Relaxed structures: W2TiSi2C5

In W2TiSi2C5, every Ti atom was replaced by V or Hf. Each began in the structure of W2TiSi2C5, and the atoms and the lattice relaxed within its symmetry.

W2TiSi2C5 (P3m1), relaxed in optB88-vdW (VASP):
{"group": "P3m1", "cell": {"a": 3.153, "c": 14.043}, "sites": [["C", "1a", 0, 0, 0.3441], ["C", "1b", "1/3", "2/3", 0.5613], ["C", "1b", "1/3", "2/3", 0.9561], ["C", "1c", "2/3", "1/3", 0.1357], ["C", "1c", "2/3", "1/3", 0.7406], ["Si", "1c", "2/3", "1/3", 0.002], ["Si", "1c", "2/3", "1/3", 0.6006], ["Ti", "1a", 0, 0, 0.1944], ["W", "1b", "1/3", "2/3", 0.4083], ["W", "1b", "1/3", "2/3", 0.8068]]}

W2TiSi2C5 (P3m1), relaxed in r2SCAN+SOC (our DFT code):
{"group": "P3m1", "cell": {"a": 3.142, "c": 13.926}, "sites": [["C", "1a", 0, 0, 0.3449], ["C", "1b", "1/3", "2/3", 0.5616], ["C", "1b", "1/3", "2/3", 0.9555], ["C", "1c", "2/3", "1/3", 0.1357], ["C", "1c", "2/3", "1/3", 0.741], ["Si", "1c", "2/3", "1/3", 0.0019], ["Si", "1c", "2/3", "1/3", 0.6006], ["Ti", "1a", 0, 0, 0.1943], ["W", "1b", "1/3", "2/3", 0.4082], ["W", "1b", "1/3", "2/3", 0.8062]]}

W2TiSi2C5 (P3m1), relaxed in SCAN+rVV10 (VASP):
{"group": "P3m1", "cell": {"a": 3.133, "c": 13.899}, "sites": [["C", "1a", 0, 0, 0.3448], ["C", "1b", "1/3", "2/3", 0.5617], ["C", "1b", "1/3", "2/3", 0.9554], ["C", "1c", "2/3", "1/3", 0.1356], ["C", "1c", "2/3", "1/3", 0.7408], ["Si", "1c", "2/3", "1/3", 0.0019], ["Si", "1c", "2/3", "1/3", 0.6003], ["Ti", "1a", 0, 0, 0.1946], ["W", "1b", "1/3", "2/3", 0.4085], ["W", "1b", "1/3", "2/3", 0.8063]]}

W2VSi2C5 (P3m1), unstable to distortion according to a learned potential, relaxed in PBEsol (our DFT code):
{"group": "P3m1", "cell": {"a": 3.086, "c": 13.855}, "sites": [["C", "1a", 0, 0, 0.3355], ["C", "1b", "1/3", "2/3", 0.5578], ["C", "1b", "1/3", "2/3", 0.9602], ["C", "1c", "2/3", "1/3", 0.1424], ["C", "1c", "2/3", "1/3", 0.74], ["Si", "1c", "2/3", "1/3", 0.0045], ["Si", "1c", "2/3", "1/3", 0.5979], ["V", "1a", 0, 0, 0.1976], ["W", "1b", "1/3", "2/3", 0.4054], ["W", "1b", "1/3", "2/3", 0.8087]]}

W2VSi2C5 (P3m1), unstable to distortion according to a learned potential, relaxed in optB88-vdW (VASP):
{"group": "P3m1", "cell": {"a": 3.113, "c": 13.985}, "sites": [["C", "1a", 0, 0, 0.3354], ["C", "1b", "1/3", "2/3", 0.5587], ["C", "1b", "1/3", "2/3", 0.9608], ["C", "1c", "2/3", "1/3", 0.1417], ["C", "1c", "2/3", "1/3", 0.7397], ["Si", "1c", "2/3", "1/3", 0.0043], ["Si", "1c", "2/3", "1/3", 0.5981], ["V", "1a", 0, 0, 0.1974], ["W", "1b", "1/3", "2/3", 0.4054], ["W", "1b", "1/3", "2/3", 0.8085]]}

W2VSi2C5 (P3m1), unstable to distortion according to a learned potential, relaxed in r2SCAN+SOC (our DFT code):
{"group": "P3m1", "cell": {"a": 3.101, "c": 13.858}, "sites": [["C", "1a", 0, 0, 0.3359], ["C", "1b", "1/3", "2/3", 0.5589], ["C", "1b", "1/3", "2/3", 0.9603], ["C", "1c", "2/3", "1/3", 0.142], ["C", "1c", "2/3", "1/3", 0.7403], ["Si", "1c", "2/3", "1/3", 0.0044], ["Si", "1c", "2/3", "1/3", 0.5979], ["V", "1a", 0, 0, 0.1975], ["W", "1b", "1/3", "2/3", 0.405], ["W", "1b", "1/3", "2/3", 0.8079]]}

W2VSi2C5 (P3m1), unstable to distortion according to a learned potential, relaxed in SCAN+rVV10 (VASP):
{"group": "P3m1", "cell": {"a": 3.09, "c": 13.844}, "sites": [["C", "1a", 0, 0, 0.336], ["C", "1b", "1/3", "2/3", 0.5592], ["C", "1b", "1/3", "2/3", 0.9602], ["C", "1c", "2/3", "1/3", 0.1414], ["C", "1c", "2/3", "1/3", 0.7403], ["Si", "1c", "2/3", "1/3", 0.0038], ["Si", "1c", "2/3", "1/3", 0.5979], ["V", "1a", 0, 0, 0.1975], ["W", "1b", "1/3", "2/3", 0.4055], ["W", "1b", "1/3", "2/3", 0.8082]]}

W2VSi2C5 (P3m1), unstable to distortion according to a learned potential, relaxed in HSE06 (our DFT code):
{"group": "P3m1", "cell": {"a": 3.088, "c": 13.831}, "sites": [["C", "1a", 0, 0, 0.3345], ["C", "1b", "1/3", "2/3", 0.5586], ["C", "1b", "1/3", "2/3", 0.9606], ["C", "1c", "2/3", "1/3", 0.1426], ["C", "1c", "2/3", "1/3", 0.7411], ["Si", "1c", "2/3", "1/3", 0.0045], ["Si", "1c", "2/3", "1/3", 0.597], ["V", "1a", 0, 0, 0.1982], ["W", "1b", "1/3", "2/3", 0.4046], ["W", "1b", "1/3", "2/3", 0.8083]]}

W2HfSi2C5 (P3m1), relaxed in PBEsol (our DFT code):
{"group": "P3m1", "cell": {"a": 3.176, "c": 14.085}, "sites": [["C", "1a", 0, 0, 0.3549], ["C", "1b", "1/3", "2/3", 0.5637], ["C", "1b", "1/3", "2/3", 0.9506], ["C", "1c", "2/3", "1/3", 0.1275], ["C", "1c", "2/3", "1/3", 0.7407], ["Hf", "1a", 0, 0, 0.1974], ["Si", "1c", "2/3", "1/3", 0.6028], ["Si", "1c", "2/3", "1/3", 0.9953], ["W", "1b", "1/3", "2/3", 0.4136], ["W", "1b", "1/3", "2/3", 0.8036]]}

W2HfSi2C5 (P3m1), relaxed in optB88-vdW (VASP):
{"group": "P3m1", "cell": {"a": 3.205, "c": 14.202}, "sites": [["C", "1a", 0, 0, 0.3545], ["C", "1b", "1/3", "2/3", 0.5641], ["C", "1b", "1/3", "2/3", 0.9513], ["C", "1c", "2/3", "1/3", 0.1275], ["C", "1c", "2/3", "1/3", 0.7404], ["Hf", "1a", 0, 0, 0.1968], ["Si", "1c", "2/3", "1/3", 0.6031], ["Si", "1c", "2/3", "1/3", 0.9957], ["W", "1b", "1/3", "2/3", 0.4132], ["W", "1b", "1/3", "2/3", 0.8035]]}

W2HfSi2C5 (P3m1), relaxed in r2SCAN+SOC (our DFT code):
{"group": "P3m1", "cell": {"a": 3.196, "c": 14.059}, "sites": [["C", "1a", 0, 0, 0.3556], ["C", "1b", "1/3", "2/3", 0.5645], ["C", "1b", "1/3", "2/3", 0.9507], ["C", "1c", "2/3", "1/3", 0.1278], ["C", "1c", "2/3", "1/3", 0.7408], ["Hf", "1a", 0, 0, 0.1968], ["Si", "1c", "2/3", "1/3", 0.6028], ["Si", "1c", "2/3", "1/3", 0.9957], ["W", "1b", "1/3", "2/3", 0.4125], ["W", "1b", "1/3", "2/3", 0.8028]]}

W2HfSi2C5 (P3m1), relaxed in SCAN+rVV10 (VASP):
{"group": "P3m1", "cell": {"a": 3.181, "c": 14.041}, "sites": [["C", "1a", 0, 0, 0.3545], ["C", "1b", "1/3", "2/3", 0.564], ["C", "1b", "1/3", "2/3", 0.9513], ["C", "1c", "2/3", "1/3", 0.1282], ["C", "1c", "2/3", "1/3", 0.7406], ["Hf", "1a", 0, 0, 0.1967], ["Si", "1c", "2/3", "1/3", 0.6024], ["Si", "1c", "2/3", "1/3", 0.9962], ["W", "1b", "1/3", "2/3", 0.4125], ["W", "1b", "1/3", "2/3", 0.8035]]}

W2HfSi2C5 (P3m1), relaxed in HSE06 (our DFT code):
{"group": "P3m1", "cell": {"a": 3.189, "c": 14.049}, "sites": [["C", "1a", 0, 0, 0.3565], ["C", "1b", "1/3", "2/3", 0.5642], ["C", "1b", "1/3", "2/3", 0.9504], ["C", "1c", "2/3", "1/3", 0.1275], ["C", "1c", "2/3", "1/3", 0.741], ["Hf", "1a", 0, 0, 0.1966], ["Si", "1c", "2/3", "1/3", 0.603], ["Si", "1c", "2/3", "1/3", 0.9951], ["W", "1b", "1/3", "2/3", 0.4128], ["W", "1b", "1/3", "2/3", 0.8029]]}

W2HfSi2C5 (P3m1), held on the lattice of W2TiSi2C5, relaxed in r2SCAN (our DFT code):
{"group": "P3m1", "cell": {"a": 3.143, "c": 13.926}, "sites": [["C", "1a", 0, 0, 0.3539], ["C", "1b", "1/3", "2/3", 0.5652], ["C", "1b", "1/3", "2/3", 0.9513], ["C", "1c", "2/3", "1/3", 0.127], ["C", "1c", "2/3", "1/3", 0.74], ["Hf", "1a", 0, 0, 0.197], ["Si", "1c", "2/3", "1/3", 0.6028], ["Si", "1c", "2/3", "1/3", 0.9953], ["W", "1b", "1/3", "2/3", 0.414], ["W", "1b", "1/3", "2/3", 0.8034]]}

W2HfSi2C5 (P3m1), held on the lattice of W2TiSi2C5, relaxed in PBEsol (our DFT code):
{"group": "P3m1", "cell": {"a": 3.127, "c": 13.917}, "sites": [["C", "1a", 0, 0, 0.3536], ["C", "1b", "1/3", "2/3", 0.5645], ["C", "1b", "1/3", "2/3", 0.9512], ["C", "1c", "2/3", "1/3", 0.1269], ["C", "1c", "2/3", "1/3", 0.7398], ["Hf", "1a", 0, 0, 0.1978], ["Si", "1c", "2/3", "1/3", 0.6026], ["Si", "1c", "2/3", "1/3", 0.9951], ["W", "1b", "1/3", "2/3", 0.4145], ["W", "1b", "1/3", "2/3", 0.804]]}

W2HfSi2C5 (P3m1), held on the lattice of W2TiSi2C5, relaxed in optB88-vdW (VASP):
{"group": "P3m1", "cell": {"a": 3.153, "c": 14.042}, "sites": [["C", "1a", 0, 0, 0.3531], ["C", "1b", "1/3", "2/3", 0.565], ["C", "1b", "1/3", "2/3", 0.9519], ["C", "1c", "2/3", "1/3", 0.1267], ["C", "1c", "2/3", "1/3", 0.7395], ["Hf", "1a", 0, 0, 0.1972], ["Si", "1c", "2/3", "1/3", 0.603], ["Si", "1c", "2/3", "1/3", 0.9954], ["W", "1b", "1/3", "2/3", 0.4142], ["W", "1b", "1/3", "2/3", 0.804]]}

W2HfSi2C5 (P3m1), held on the lattice of W2TiSi2C5, relaxed in r2SCAN+SOC (our DFT code):
{"group": "P3m1", "cell": {"a": 3.142, "c": 13.926}, "sites": [["C", "1a", 0, 0, 0.354], ["C", "1b", "1/3", "2/3", 0.5652], ["C", "1b", "1/3", "2/3", 0.9513], ["C", "1c", "2/3", "1/3", 0.1272], ["C", "1c", "2/3", "1/3", 0.7399], ["Hf", "1a", 0, 0, 0.1971], ["Si", "1c", "2/3", "1/3", 0.6027], ["Si", "1c", "2/3", "1/3", 0.9955], ["W", "1b", "1/3", "2/3", 0.4137], ["W", "1b", "1/3", "2/3", 0.8034]]}

W2HfSi2C5 (P3m1), held on the lattice of W2TiSi2C5, relaxed in SCAN+rVV10 (VASP):
{"group": "P3m1", "cell": {"a": 3.133, "c": 13.899}, "sites": [["C", "1a", 0, 0, 0.3531], ["C", "1b", "1/3", "2/3", 0.5649], ["C", "1b", "1/3", "2/3", 0.9517], ["C", "1c", "2/3", "1/3", 0.1276], ["C", "1c", "2/3", "1/3", 0.7397], ["Hf", "1a", 0, 0, 0.1971], ["Si", "1c", "2/3", "1/3", 0.6023], ["Si", "1c", "2/3", "1/3", 0.9959], ["W", "1b", "1/3", "2/3", 0.4138], ["W", "1b", "1/3", "2/3", 0.8038]]}

W2HfSi2C5 (P3m1), held on the lattice of W2TiSi2C5, relaxed in HSE06 (our DFT code):
{"group": "P3m1", "cell": {"a": 3.13, "c": 13.905}, "sites": [["C", "1a", 0, 0, 0.3544], ["C", "1b", "1/3", "2/3", 0.565], ["C", "1b", "1/3", "2/3", 0.9511], ["C", "1c", "2/3", "1/3", 0.1267], ["C", "1c", "2/3", "1/3", 0.7402], ["Hf", "1a", 0, 0, 0.1969], ["Si", "1c", "2/3", "1/3", 0.603], ["Si", "1c", "2/3", "1/3", 0.9949], ["W", "1b", "1/3", "2/3", 0.4142], ["W", "1b", "1/3", "2/3", 0.8036]]}
